Relaxed structures: Sr5Bi3

In Sr5Bi3, one Sr atom in 20 (3-fold site) was replaced by Ca, Y or Ba. All runs used one cell of 32 atoms, in which the atoms and the lattice relaxed.

Sr5Bi3 (P63/mcm), relaxed in r2SCAN:
{"group": "P6_3/mcm", "cell": {"a": 9.731, "c": 7.571}, "sites": [["Bi", "6g", 0, 0.3897, 0.75], ["Sr", "4d", "1/3", "2/3", 0], ["Sr", "6g", 0, 0.2544, 0.25]]}

Sr5Bi3 (P63/mcm), relaxed in HSE06:
{"group": "P6_3/mcm", "cell": {"a": 9.727, "c": 7.568}, "sites": [["Bi", "6g", 0, 0.3902, 0.75], ["Sr", "4d", "1/3", "2/3", 0], ["Sr", "6g", 0, 0.2543, 0.25]]}

Ca substituting for Sr (3-fold site) in Sr5Bi3 (P63/mcm), 1 in 20, relaxed in r2SCAN:
{"group": "Amm2", "cell": {"a": 15.138, "b": 16.778, "c": 9.714}, "sites": [["Bi", "2a", 0, 0, 0.606], ["Bi", "2b", 0.5, 0, 0.6098], ["Bi", "4c", 0.2501, 0, 0.3903], ["Bi", "4d", 0, 0.1905, 0.1963], ["Bi", "4e", 0.5, 0.1954, 0.1954], ["Bi", "8f", 0.2487, 0.195, 0.8052], ["Ca", "2a", 0, 0, 0.2571], ["Sr", "2b", 0.5, 0, 0.254], ["Sr", "4c", 0.2516, 0, 0.7452], ["Sr", "4d", 0, 0.1267, 0.8727], ["Sr", "4e", 0.5, 0.1268, 0.8736], ["Sr", "8f", 0.1246, 0.1658, 0.4992], ["Sr", "8f", 0.2469, 0.1267, 0.1274], ["Sr", "8f", 0.3748, 0.1673, 0.4998]]}

Ca substituting for Sr (3-fold site) in Sr5Bi3 (P63/mcm), 1 in 20, relaxed in PBEsol:
{"group": "Amm2", "cell": {"a": 14.793, "b": 16.621, "c": 9.624}, "sites": [["Bi", "2a", 0, 0, 0.6054], ["Bi", "2b", 0.5, 0, 0.6084], ["Bi", "4c", 0.2494, 0, 0.3913], ["Bi", "4d", 0, 0.1912, 0.1965], ["Bi", "4e", 0.5, 0.1958, 0.1958], ["Bi", "8f", 0.249, 0.1955, 0.8047], ["Ca", "2a", 0, 0, 0.2575], ["Sr", "2b", 0.5, 0, 0.253], ["Sr", "4c", 0.2512, 0, 0.746], ["Sr", "4d", 0, 0.1264, 0.873], ["Sr", "4e", 0.5, 0.1265, 0.8738], ["Sr", "8f", 0.1245, 0.1662, 0.4994], ["Sr", "8f", 0.2475, 0.1262, 0.1269], ["Sr", "8f", 0.3747, 0.1671, 0.4997]]}

Ca substituting for Sr (3-fold site) in Sr5Bi3 (P63/mcm), 1 in 20, relaxed in HSE06:
{"group": "Amm2", "cell": {"a": 15.123, "b": 16.776, "c": 9.711}, "sites": [["Bi", "2a", 0, 0, 0.6092], ["Bi", "2b", 0.5, 0, 0.6057], ["Bi", "4c", 0.2501, 0, 0.3905], ["Bi", "4d", 0, 0.1956, 0.1956], ["Bi", "4e", 0.5, 0.1911, 0.1965], ["Bi", "8f", 0.2512, 0.1951, 0.805], ["Ca", "2b", 0.5, 0, 0.257], ["Sr", "2a", 0, 0, 0.2537], ["Sr", "4c", 0.2486, 0, 0.7451], ["Sr", "4d", 0, 0.1268, 0.8736], ["Sr", "4e", 0.5, 0.1266, 0.8731], ["Sr", "8f", 0.1252, 0.1672, 0.4997], ["Sr", "8f", 0.2529, 0.1268, 0.1274], ["Sr", "8f", 0.3755, 0.1659, 0.4992]]}

Y substituting for Sr (3-fold site) in Sr5Bi3 (P63/mcm), 1 in 20, relaxed in r2SCAN:
{"group": "Amm2", "cell": {"a": 15.097, "b": 16.732, "c": 9.688}, "sites": [["Bi", "2a", 0, 0, 0.5985], ["Bi", "2b", 0.5, 0, 0.605], ["Bi", "4c", 0.2447, 0, 0.3921], ["Bi", "4d", 0, 0.1878, 0.2017], ["Bi", "4e", 0.5, 0.1962, 0.1951], ["Bi", "8f", 0.2476, 0.1962, 0.8041], ["Sr", "2b", 0.5, 0, 0.2482], ["Sr", "4c", 0.2503, 0, 0.7483], ["Sr", "4d", 0, 0.122, 0.8771], ["Sr", "4e", 0.5, 0.1257, 0.8734], ["Sr", "8f", 0.1249, 0.1674, 0.5018], ["Sr", "8f", 0.2445, 0.1243, 0.1256], ["Sr", "8f", 0.3745, 0.1673, 0.4984], ["Y", "2a", 0, 0, 0.2532]]}

Y substituting for Sr (3-fold site) in Sr5Bi3 (P63/mcm), 1 in 20, relaxed in PBEsol:
{"group": "Amm2", "cell": {"a": 14.735, "b": 16.575, "c": 9.601}, "sites": [["Bi", "2a", 0, 0, 0.5986], ["Bi", "2b", 0.5, 0, 0.6036], ["Bi", "4c", 0.2428, 0, 0.3928], ["Bi", "4d", 0, 0.1882, 0.2015], ["Bi", "4e", 0.5, 0.1965, 0.1951], ["Bi", "8f", 0.248, 0.1967, 0.8036], ["Sr", "2b", 0.5, 0, 0.2468], ["Sr", "4c", 0.2499, 0, 0.749], ["Sr", "4d", 0, 0.1218, 0.8772], ["Sr", "4e", 0.5, 0.1255, 0.8734], ["Sr", "8f", 0.1247, 0.1682, 0.5024], ["Sr", "8f", 0.2453, 0.1239, 0.1251], ["Sr", "8f", 0.3743, 0.1668, 0.4982], ["Y", "2a", 0, 0, 0.256]]}

Y substituting for Sr (3-fold site) in Sr5Bi3 (P63/mcm), 1 in 20, relaxed in HSE06:
{"group": "Amm2", "cell": {"a": 15.076, "b": 16.726, "c": 9.684}, "sites": [["Bi", "2a", 0, 0, 0.5981], ["Bi", "2b", 0.5, 0, 0.6035], ["Bi", "4c", 0.2437, 0, 0.3922], ["Bi", "4d", 0, 0.1879, 0.2026], ["Bi", "4e", 0.5, 0.1966, 0.1953], ["Bi", "8f", 0.2475, 0.1963, 0.8039], ["Sr", "2b", 0.5, 0, 0.2468], ["Sr", "4c", 0.2502, 0, 0.7482], ["Sr", "4d", 0, 0.1219, 0.8775], ["Sr", "4e", 0.5, 0.1253, 0.8735], ["Sr", "8f", 0.1249, 0.1676, 0.502], ["Sr", "8f", 0.245, 0.1244, 0.1256], ["Sr", "8f", 0.3746, 0.1672, 0.4982], ["Y", "2a", 0, 0, 0.2541]]}

Ba substituting for Sr (3-fold site) in Sr5Bi3 (P63/mcm), 1 in 20, relaxed in r2SCAN:
{"group": "Amm2", "cell": {"a": 15.184, "b": 16.933, "c": 9.744}, "sites": [["Ba", "2b", 0.5, 0, 0.253], ["Bi", "2a", 0, 0, 0.6107], ["Bi", "2b", 0.5, 0, 0.6154], ["Bi", "4c", 0.2494, 0, 0.3898], ["Bi", "4d", 0, 0.1947, 0.1949], ["Bi", "4e", 0.5, 0.1985, 0.1926], ["Bi", "8f", 0.2491, 0.1951, 0.8047], ["Sr", "2a", 0, 0, 0.2547], ["Sr", "4c", 0.2508, 0, 0.7466], ["Sr", "4d", 0, 0.1272, 0.8726], ["Sr", "4e", 0.5, 0.1286, 0.872], ["Sr", "8f", 0.1246, 0.1661, 0.5005], ["Sr", "8f", 0.2459, 0.1275, 0.1267], ["Sr", "8f", 0.3742, 0.1673, 0.5005]]}

Ba substituting for Sr (3-fold site) in Sr5Bi3 (P63/mcm), 1 in 20, relaxed in PBEsol:
{"group": "Amm2", "cell": {"a": 14.84, "b": 16.764, "c": 9.647}, "sites": [["Ba", "2b", 0.5, 0, 0.2518], ["Bi", "2a", 0, 0, 0.6098], ["Bi", "2b", 0.5, 0, 0.6137], ["Bi", "4c", 0.2491, 0, 0.3907], ["Bi", "4d", 0, 0.1953, 0.1955], ["Bi", "4e", 0.5, 0.1988, 0.1936], ["Bi", "8f", 0.2495, 0.1955, 0.8042], ["Sr", "2a", 0, 0, 0.254], ["Sr", "4c", 0.2507, 0, 0.7472], ["Sr", "4d", 0, 0.1268, 0.8731], ["Sr", "4e", 0.5, 0.128, 0.8727], ["Sr", "8f", 0.1247, 0.1663, 0.5004], ["Sr", "8f", 0.2469, 0.1272, 0.1264], ["Sr", "8f", 0.3743, 0.1669, 0.5003]]}

Ba substituting for Sr (3-fold site) in Sr5Bi3 (P63/mcm), 1 in 20, relaxed in HSE06:
{"group": "Amm2", "cell": {"a": 15.169, "b": 16.924, "c": 9.742}, "sites": [["Ba", "2b", 0.5, 0, 0.2535], ["Bi", "2a", 0, 0, 0.6104], ["Bi", "2b", 0.5, 0, 0.615], ["Bi", "4c", 0.2493, 0, 0.3906], ["Bi", "4d", 0, 0.1948, 0.1951], ["Bi", "4e", 0.5, 0.1983, 0.1927], ["Bi", "8f", 0.2492, 0.1954, 0.8044], ["Sr", "2a", 0, 0, 0.2548], ["Sr", "4c", 0.2504, 0, 0.7469], ["Sr", "4d", 0, 0.1272, 0.8726], ["Sr", "4e", 0.5, 0.1288, 0.8715], ["Sr", "8f", 0.1247, 0.1662, 0.5005], ["Sr", "8f", 0.246, 0.1272, 0.1265], ["Sr", "8f", 0.3741, 0.1672, 0.5005]]}
